Relaxed structures: Zr2ScRh3

In Zr2ScRh3, every Rh atom was replaced by Co, Ni or Ru. Each began in the structure of Zr2ScRh3, and the atoms and the lattice relaxed within its symmetry.

Zr2ScCo3 (Immm), relaxed in PBEsol (VASP):
{"group": "Immm", "cell": {"a": 3.14, "b": 4.11, "c": 14.155}, "sites": [["Co", "2d", 0, 0.5, 0], ["Co", "4i", 0, 0, 0.1435], ["Sc", "2b", 0, 0.5, 0.5], ["Zr", "4i", 0, 0, 0.328]]}

Zr2ScNi3 (Immm), relaxed in PBEsol (VASP):
{"group": "Immm", "cell": {"a": 3.288, "b": 4.103, "c": 14.108}, "sites": [["Ni", "2d", 0, 0.5, 0], ["Ni", "4i", 0, 0, 0.1411], ["Sc", "2b", 0, 0.5, 0.5], ["Zr", "4i", 0, 0, 0.3264]]}

Zr2ScRu3 (Immm), unstable to distortion according to a learned potential, relaxed in PBEsol (VASP):
{"group": "Immm", "cell": {"a": 3.188, "b": 4.474, "c": 14.242}, "sites": [["Ru", "2d", 0, 0.5, 0], ["Ru", "4i", 0, 0, 0.1512], ["Sc", "2b", 0, 0.5, 0.5], ["Zr", "4i", 0, 0, 0.3334]]}

Zr2ScCo3 (Immm), held on the lattice of Zr2ScRh3, relaxed in r2SCAN (VASP):
{"group": "Immm", "cell": {"a": 3.249, "b": 4.389, "c": 14.816}, "sites": [["Co", "2d", 0, 0.5, 0], ["Co", "4i", 0, 0, 0.1445], ["Sc", "2b", 0, 0.5, 0.5], ["Zr", "4i", 0, 0, 0.3287]]}

Zr2ScCo3 (Immm), held on the lattice of Zr2ScRh3, relaxed in PBEsol (VASP):
{"group": "Immm", "cell": {"a": 3.221, "b": 4.36, "c": 14.672}, "sites": [["Co", "2d", 0, 0.5, 0], ["Co", "4i", 0, 0, 0.1449], ["Sc", "2b", 0, 0.5, 0.5], ["Zr", "4i", 0, 0, 0.3288]]}
